Crystal record: PbFe2OS2 (Pmmn)

This crystal was derived from BaFe2OS2 (Pmmn) by replacing Ba by Pb.

How was it computed?
We optimised the atoms and lattice with plane-wave PBEsol in Quantum ESPRESSO, keeping the symmetry. We then ran SCAN (VASP) and LDA (VASP) on the result. For comparison we relaxed it with the machine-learned potential SevenNet-0.

Computing times, on virtual CPUs of a shared server
Method | k-points | One run
PBEsol (Quantum ESPRESSO) | 8×3×5 | 4.2 min on 8 CPUs
LDA (VASP) | 8×3×5 | not given
SCAN (VASP) | 8×3×5 | not given
SevenNet-0 | n/a | under 1 s on 1 CPU
One run is the wall time to compute the 12-atom cell from scratch, at fixed geometry with those k-points, plus any analysis of its bands, orbitals and charges, which differs between methods.

A machine-learned potential finds that this structure, once disturbed, distorts and gains at least 7 meV per atom. The density of states is a broadened average over interpolated bands, and can be 20% or more from the value at the Fermi level itself. The formation energy's elemental references include the S8 molecule. The spins were started parallel, and another order may lie lower.

Where are the atoms?
The crystal is orthorhombic (Pmmn). Its primitive cell in POSCAR format:
PbFe2OS2
1.0
3.5533 0 0
0 9.3356 0
0 0 6.295
O S Fe Pb
2 4 4 2
Direct
0.5 0.5 0.2329
0 0 0.7671
0.5 0.7052 0.7497
0.5 0.2948 0.7497
0 0.2052 0.2503
0 0.7948 0.2503
0.5 0.3191 0.0983
0 0.8191 0.9017
0.5 0.6809 0.0983
0 0.1809 0.9017
0.5 0 0.503
0 0.5 0.497

What does the calculation predict?
Property | Method and value
Formation energy (eV/atom) | PBEsol gives −0.585
Spin moment per atom (μB) | PBEsol gives 0.99, SCAN gives 1.31, LDA gives 0.87
Volume per atom (Å³) | PBEsol gives 17.40, SevenNet-0 gives 19.56
Density of states within 0.4 eV of E_F (states/eV per atom) | PBEsol gives 0.71, SCAN gives 0.42, LDA gives 0.89

It has no band gap in PBEsol, and the states at the Fermi level are mainly Fe d.

What is known of its stability?
At 0 K, SevenNet-0 finds it unstable against strain.